Crystal record: MgHg2S3 (Pmn21)

MgHg2S3 was built from MgCd2S3 (Pmn21; itself made from CdS by substitution) by replacing Cd by Hg.

Structure relaxed by PBEsol in the program VASP. Also run on that structure: the hybrid HSE06@PBE (GPAW) and LAK (VASP). Relaxed separately: the machine-learned potential PET-OMAD-S.

Computing times, on virtual CPUs of a shared server
Method | k-points | One run
PBEsol (VASP) | 7×2×5 | not given
LAK (VASP) | 7×2×5 | not given
HSE06@PBE (GPAW) | 4×1×3 | 2.3 min on 4 CPUs
PET-OMAD-S | n/a | under 1 s on 1 CPU
One run is the wall time to compute the 12-atom cell from scratch, at fixed geometry with those k-points, plus any analysis of its bands, orbitals and charges, which differs between methods.

Spin-orbit coupling is left out of the properties listed below, though the crystal holds Hg. The formation energy's elemental references include the S8 molecule.

data_MgHg2S3
_symmetry_space_group_name_H-M 'Pmn21'
_symmetry_Int_Tables_number 31
_cell_length_a 4.122
_cell_length_b 12.265
_cell_length_c 5.802
_cell_angle_alpha 90
_cell_angle_beta 90
_cell_angle_gamma 90
loop_
_atom_site_label
_atom_site_fract_x
_atom_site_fract_y
_atom_site_fract_z
Mg1 0 0.9195 0.0017
S1 0 0.413 0.7577
S2 0 0.757 0.757
S3 0 0.0739 0.7324
Hg1 0 0.5843 0.0014
Hg2 0 0.239 0.9998

Mg has 4 S at 2.45 to 2.46 Å; Hg has 4 S at 2.53 to 2.55 Å.

Property | Method and value
Band gap (eV) | PBEsol gives 0.26, HSE06@PBE gives 1.19, LAK gives 0.89
Formation energy (eV/atom) | PBEsol gives −0.582, PET-OMAD-S gives −0.596
Volume per atom (Å³) | PBEsol gives 24.45, PET-OMAD-S gives 24.30
Bulk modulus (GPa) | PET-OMAD-S gives 57
Harmonic-mean electron mass (m_e) | LAK gives 0.150
Harmonic-mean hole mass (m_e) | LAK gives 0.48

The PBEsol gap is so narrow that the bands may be crossed or inverted. Local-orbital LDA in the program SIESTA disagrees on the formation energy, giving −0.757 eV/atom.

At 0 K, PET-OMAD-S finds no imaginary vibration in a supercell of 48 atoms.